Relaxed structures: HfSnSiGeO8

One point defect at a time was put into HfSnSiGeO8: O vacancy (2-fold site); O vacancy (3-fold site); H interstitial. The perfect cell has 24 atoms. Its lattice was held, and the atoms relaxed.

HfSnSiGeO8 (I-4m2), relaxed in r2SCAN (VASP):
{"group": "I-4m2", "cell": {"a": 6.556, "c": 6.182}, "sites": [["Ge", "2c", 0, 0.5, 0.25], ["Hf", "2d", 0, 0.5, 0.75], ["O", "8i", 0, 0.1859, 0.6757], ["O", "8i", 0, 0.3105, 0.0519], ["Si", "2b", 0, 0, 0.5], ["Sn", "2a", 0, 0, 0]]}

A neutral O vacancy (2-fold site) in HfSnSiGeO8 (I-4m2), 24-atom cell, relaxed in r2SCAN (VASP):
23
Lattice="0 0 6.1821 -6.5556 0 0 0 -6.5556 0" pbc="T T T"
Sn 0 -6.545 0.029
O -4.51 -6.554 0.344
O -2.046 -6.554 0.344
O -4.479 -3.288 1.075
O -2.077 -3.288 1.075
Hf 0 -3.278 1.544
Ge -3.278 -6.419 1.588
O 0 -5.349 2.013
O 0 -1.219 2.026
O -3.278 -1.139 2.778
O -3.278 -5.239 2.903
Sn -3.278 -3.168 2.923
Si 0 -0.003 3.116
O -5.312 -3.279 3.402
O -1.244 -3.279 3.402
O -5.332 -6.551 4.206
O -1.223 -6.551 4.206
Ge 0 -3.26 4.63
Hf -3.278 -0.069 4.69
O -3.278 -2.193 5.009
O 0 -4.51 5.861
O 0 -2.023 5.869
Si -3.278 -3.522 6.067

A neutral O vacancy (2-fold site) in HfSnSiGeO8 (I-4m2), 24-atom cell, relaxed in PBEsol (VASP):
23
Lattice="0 0 6.1811 -6.5666 0 0 0 -6.5666 0" pbc="T T T"
Sn 0 -6.558 0.028
O -4.509 -6.554 0.332
O -2.058 -6.554 0.332
O -4.487 -3.303 1.079
O -2.079 -3.303 1.079
Hf 0 -3.286 1.542
Ge -3.283 -6.415 1.591
O 0 -5.357 2.005
O 0 -1.223 2.012
O -3.283 -1.129 2.786
O -3.283 -5.251 2.93
Sn -3.283 -3.17 2.923
Si 0 -0.005 3.115
O -5.329 -3.284 3.387
O -1.238 -3.284 3.387
O -5.34 0 4.216
O -1.227 0 4.216
Ge 0 -3.266 4.628
Hf -3.283 -0.073 4.69
O -3.283 -2.194 4.998
O 0 -4.511 5.872
O 0 -2.036 5.881
Si -3.283 -3.539 6.06

A neutral O vacancy (3-fold site) in HfSnSiGeO8 (I-4m2), 24-atom cell, relaxed in r2SCAN (VASP):
23
Lattice="0 0 6.1821 -6.5556 0 0 0 -6.5556 0" pbc="T T T"
Sn -6.454 0 0.087
O -4.411 0 0.306
O -4.526 -3.278 1.059
O -2.076 -3.278 1.092
Ge -2.93 0 1.39
Hf -0.007 -3.278 1.571
O -0.051 -5.341 2.043
O -0.051 -1.214 2.043
O -3.307 -5.326 2.72
O -3.307 -1.23 2.72
Sn -3.272 -3.278 3.037
Si -0.083 0 3.144
O -5.313 -3.278 3.435
O -1.236 -3.278 3.424
O -5.409 0 4.201
O -1.276 0 4.276
Hf -3.379 0 4.509
Ge -0.007 -3.278 4.659
O -3.251 -4.518 5.103
O -3.251 -2.037 5.103
O -0.035 -4.523 5.893
O -0.035 -2.032 5.893
Si -3.29 -3.278 6.167

A neutral O vacancy (3-fold site) in HfSnSiGeO8 (I-4m2), 24-atom cell, relaxed in PBEsol (VASP):
23
Lattice="0 0 6.1811 -6.5666 0 0 0 -6.5666 0" pbc="T T T"
Sn -6.462 0 0.08
O -4.408 0 0.294
O -4.536 -3.283 1.069
O -2.078 -3.283 1.1
Ge -2.927 0 1.389
Hf -0.009 -3.283 1.57
O -0.063 -5.347 2.035
O -0.063 -1.219 2.035
O -3.309 -5.342 2.729
O -3.309 -1.224 2.729
Sn -3.277 -3.283 3.04
Si -0.091 0 3.143
O -5.329 -3.283 3.419
O -1.231 -3.283 3.412
O -5.415 0 4.202
O -1.279 0 4.295
Hf -3.383 0 4.51
Ge -0.004 -3.283 4.656
O -3.257 -4.528 5.092
O -3.257 -2.039 5.092
O -0.034 -4.522 5.904
O -0.034 -2.045 5.904
Si -3.297 -3.283 6.166

A neutral H interstitial in HfSnSiGeO8 (I-4m2), 24-atom cell, relaxed in r2SCAN (VASP):
25
Lattice="0 0 6.1821 -6.5556 0 0 0 -6.5556 0" pbc="T T T"
Sn -0.032 -6.512 0.079
Si -3.336 -3.16 0.064
O -4.541 -6.402 0.317
O -2.085 -0.093 0.354
O -4.626 -3.366 0.978
O -2.134 -3.048 1.135
Ge -3.321 -6.448 1.575
Hf -0.069 -3.212 1.591
O -0.116 -5.272 2.04
O -6.511 -1.181 2.078
O -3.3 -5.241 2.843
O -3.481 -1.15 2.778
Sn -3.298 -3.176 3.031
Si -0.072 -6.494 3.129
O -5.332 -3.328 3.442
O -1.262 -3.152 3.435
O -1.34 -0.017 4.137
O -5.411 -6.413 4.213
Hf -3.362 -0.037 4.639
Ge -0.014 -3.19 4.655
O -3.424 -2.045 5.101
O -2.932 -4.509 5.333
H -1.932 -4.606 5.48
O -0.352 -4.461 5.849
O -6.55 -1.987 5.908

A neutral H interstitial in HfSnSiGeO8 (I-4m2), 24-atom cell, relaxed in PBEsol (VASP):
25
Lattice="0 0 6.1811 -6.5666 0 0 0 -6.5666 0" pbc="T T T"
Sn -0.035 -6.528 0.07
Si -3.347 -3.176 0.06
O -4.544 -6.395 0.31
O -2.101 -0.113 0.344
O -4.644 -3.397 0.982
O -2.142 -3.041 1.143
Ge -3.328 -6.457 1.579
Hf -0.075 -3.218 1.587
O -0.134 -5.278 2.03
O -6.51 -1.186 2.07
O -3.498 -1.143 2.792
O -3.289 -5.255 2.859
Sn -3.306 -3.178 3.037
Si -0.07 -6.504 3.126
O -5.352 -3.349 3.423
O -1.26 -3.14 3.421
O -5.414 -6.407 4.219
O -1.337 -0.033 4.152
Ge -0.015 -3.191 4.647
Hf -3.362 -0.027 4.647
O -3.449 -2.05 5.088
O -2.915 -4.52 5.325
H -1.877 -4.598 5.502
O -0.402 -4.461 5.844
O -6.545 -2.004 5.918
